Relaxed structures: LaYAl2O6

In LaYAl2O6, every La atom was replaced by Sc, Ti or Lu. Each began in the structure of LaYAl2O6, and the atoms and the lattice relaxed within its symmetry.

LuYAl2O6 (P4/mmm), held on the lattice of LaYAl2O6, relaxed in PBE:
{"group": "P4/mmm", "cell": {"a": 3.764, "c": 7.526}, "sites": [["Al", "2g", 0, 0, 0.2512], ["Lu", "1d", 0.5, 0.5, 0.5], ["O", "1a", 0, 0, 0], ["O", "1b", 0, 0, 0.5], ["O", "4i", 0, 0.5, 0.2515], ["Y", "1c", 0.5, 0.5, 0]]}
